Relaxed structures: AgCu5Sn2

Biaxial strain was applied to AgCu5Sn2 in the (010) plane. Positive strain is tensile. Indices refer to the conventional cell of the ordered crystal (Pm). The atoms and the rest of the lattice relaxed, so that the only stress is the imposed one.

AgCu5Sn2 (Pm), relaxed in PBEsol (GPAW):
{"group": "Pm", "cell": {"a": 4.87, "b": 4.347, "c": 5.533, "beta": 91.0}, "sites": [["Ag", "1a", 0.8422, 0, 0.7478], ["Cu", "1a", 0.3058, 0, 0.4995], ["Cu", "1a", 0.849, 0, 0.2471], ["Cu", "1b", 0.1428, 0.5, 0.2557], ["Cu", "1b", 0.1777, 0.5, 0.7517], ["Cu", "1b", 0.6932, 0.5, 0.0003], ["Sn", "1a", 0.3414, 0, 0.0138], ["Sn", "1b", 0.6478, 0.5, 0.484]]}

AgCu5Sn2 (Pm), -2% biaxial strain in the (010) plane, relaxed in PBEsol (GPAW):
{"group": "Pm", "cell": {"a": 4.772, "b": 4.45, "c": 5.422, "beta": 90.99}, "sites": [["Ag", "1a", 0.8402, 0, 0.7478], ["Cu", "1a", 0.3139, 0, 0.5017], ["Cu", "1a", 0.8485, 0, 0.2503], ["Cu", "1b", 0.1448, 0.5, 0.2506], ["Cu", "1b", 0.1751, 0.5, 0.7527], ["Cu", "1b", 0.6859, 0.5, 0.9973], ["Sn", "1a", 0.3399, 0, 0.0144], ["Sn", "1b", 0.6516, 0.5, 0.4853]]}

AgCu5Sn2 (Pm), -1% biaxial strain in the (010) plane, relaxed in PBEsol (GPAW):
{"group": "Pm", "cell": {"a": 4.821, "b": 4.399, "c": 5.478, "beta": 90.99}, "sites": [["Ag", "1a", 0.8411, 0, 0.7477], ["Cu", "1a", 0.3101, 0, 0.5007], ["Cu", "1a", 0.8487, 0, 0.2488], ["Cu", "1b", 0.1438, 0.5, 0.253], ["Cu", "1b", 0.1765, 0.5, 0.7523], ["Cu", "1b", 0.6895, 0.5, 0.9987], ["Sn", "1a", 0.3405, 0, 0.0141], ["Sn", "1b", 0.6499, 0.5, 0.4847]]}

AgCu5Sn2 (Pm), +1% biaxial strain in the (010) plane, relaxed in PBEsol (GPAW):
{"group": "Pm", "cell": {"a": 4.918, "b": 4.299, "c": 5.588, "beta": 90.99}, "sites": [["Ag", "1a", 0.8438, 0, 0.748], ["Cu", "1a", 0.302, 0, 0.4984], ["Cu", "1a", 0.8495, 0, 0.2456], ["Cu", "1b", 0.1416, 0.5, 0.2581], ["Cu", "1b", 0.1787, 0.5, 0.7508], ["Cu", "1b", 0.6962, 0.5, 0.002], ["Sn", "1a", 0.3426, 0, 0.0137], ["Sn", "1b", 0.6455, 0.5, 0.4835]]}

AgCu5Sn2 (Pm), +2% biaxial strain in the (010) plane, relaxed in PBEsol (GPAW):
{"group": "Pm", "cell": {"a": 4.967, "b": 4.255, "c": 5.644, "beta": 90.99}, "sites": [["Ag", "1a", 0.8456, 0, 0.7484], ["Cu", "1a", 0.2983, 0, 0.4973], ["Cu", "1a", 0.8501, 0, 0.2444], ["Cu", "1b", 0.1402, 0.5, 0.26], ["Cu", "1b", 0.1799, 0.5, 0.7498], ["Cu", "1b", 0.6986, 0.5, 0.0035], ["Sn", "1a", 0.344, 0, 0.0137], ["Sn", "1b", 0.6432, 0.5, 0.4829]]}

AgCu5Sn2 (Pm), +2% biaxial strain in the (010) plane, other dimensions held, relaxed in PBEsol (GPAW):
{"group": "Pm", "cell": {"a": 4.967, "b": 4.348, "c": 5.644, "beta": 90.99}, "sites": [["Ag", "1a", 0.8441, 0, 0.7476], ["Cu", "1a", 0.2996, 0, 0.4976], ["Cu", "1a", 0.8503, 0, 0.2451], ["Cu", "1b", 0.1403, 0.5, 0.2594], ["Cu", "1b", 0.1783, 0.5, 0.7509], ["Cu", "1b", 0.6999, 0.5, 0.0023], ["Sn", "1a", 0.343, 0, 0.0136], ["Sn", "1b", 0.6445, 0.5, 0.4834]]}
